BaCu4P2 (R-3m)

The starting structure is a calculated one, made by putting other elements into a structure from the Materials Project or the Crystallography Open Database and relaxing it with the learned potential PET-OMat.

How was it computed?
The geometry is from r2SCAN (our DFT code, 500 eV cutoff) under symmetry constraints. Values from the hybrid HSE06 (our DFT code), PBEsol (our DFT code) and the machine-learned potential MACE-MPA-0 follow a separate relaxation.

Computing times, on virtual CPUs of a shared AMD EPYC server
Method | k-points | One run
r2SCAN (our DFT code) | 10×10×10 | 1.7 min on 1 CPU
PBEsol (our DFT code) | 10×10×10 | 62 s on 1 CPU
r2SCAN+SOC (our DFT code) | 10×10×10 | 2.2 min on 2 CPUs
TM (VASP) | 10×10×10 | not given
HSE06 (our DFT code) | 8×8×8 | 86 s on 8 CPUs
MACE-MPA-0 | n/a | under 1 s on 1 CPU
One run is the wall time to compute the 7-atom cell from scratch, at fixed geometry with those k-points, plus any analysis of its bands, orbitals and charges, which differs between methods.

The formation energy's elemental references include orthorhombic P. HSE06 tends to make a metal's bands too wide and its moments too large, so a GGA is often nearer to measurement. The density of states is a broadened average over interpolated bands, and can be 20% or more from the value at the Fermi level itself.

Where are the atoms?
data_BaCu4P2
_symmetry_space_group_name_H-M 'R-3m'
_symmetry_Int_Tables_number 166
_cell_length_a 4.059
_cell_length_b 4.059
_cell_length_c 24.44
_cell_angle_alpha 90
_cell_angle_beta 90
_cell_angle_gamma 120
loop_
_atom_site_label
_atom_site_fract_x
_atom_site_fract_y
_atom_site_fract_z
P1 0 0 0.2403
Cu1 0 0 0.1448
Cu2 0 0 0.4389
Ba1 0 0 0

What does the calculation predict?
Property | r2SCAN | HSE06 | PBEsol | MACE-MPA-0
Formation energy (eV/atom) | −0.446 | −0.475 | −0.422 | −0.371
Volume per atom (Å³) | 16.61 | 16.93 | 16.10 | 16.98
Bulk modulus (GPa) | n/a | n/a | 99 | 83
Density of states at E_F (states/eV per atom) | 0.23 | 0.12 | 0.28 | n/a
Shear modulus (GPa) | n/a | n/a | 29 | 30
Debye temperature from elasticity (K) | n/a | n/a | 275 | 285

It has no band gap in r2SCAN. It has none in HSE06 either.

What is known of its stability?
At 0 K, r2SCAN finds no imaginary vibration at the zone centre, though MACE-MPA-0 finds it unstable, with imaginary vibration in a supercell of 28 atoms (down to 42i cm⁻¹).